Relaxed structures: HfZr2Se6

Sheets with different numbers of (0001) layers were taken from layered HfZr2Se6, stacked as in the bulk. Each sheet stands free in vacuum, and its atoms and in-plane lattice relaxed.

HfZr2Se6 (R-3), relaxed in PBE+D3(BJ) (VASP):
{"group": "R-3", "cell": {"a": 6.459, "c": 18.157}, "sites": [["Hf", "3b", 0, 0, 0.5], ["Se", "18f", 0, 0.3308, 0.5878], ["Zr", "6c", 0, 0, 0.1667]]}

A sheet of HfZr2Se6 (R-3), 1 layer, relaxed in PBE+D3(BJ) (VASP):
9
Lattice="6.4881 0 0 -3.244 5.6188 0 0 0 16.1891" pbc="T T F"
Se 2.171 0.015 6.503
Se 5.39 1.873 6.503
Se 2.171 3.731 6.503
Zr 0 0 8.095
Hf 3.244 1.873 8.095
Zr 0 3.746 8.095
Se 4.317 0.015 9.686
Se 1.098 1.873 9.686
Se 4.317 3.731 9.686

A sheet of HfZr2Se6 (R-3), 2 layers, relaxed in PBE+D3(BJ) (VASP):
18
Lattice="6.4735 0 0 -3.2368 5.6063 0 0 0 22.2414" pbc="T T F"
Se 2.166 0.014 6.489
Se 5.379 1.869 6.489
Se 2.166 3.724 6.489
Zr 0 0 8.086
Hf 3.237 1.869 8.081
Zr 0 3.738 8.087
Se 4.307 0.015 9.676
Se 1.096 1.869 9.676
Se 4.307 3.722 9.676
Se 2.14 0 12.565
Se -1.07 1.854 12.565
Se 2.167 3.753 12.565
Hf 0 0 14.161
Zr 3.237 1.869 14.155
Zr 0 3.738 14.155
Se 4.332 0 15.752
Se 1.071 1.855 15.752
Se -2.166 3.751 15.752
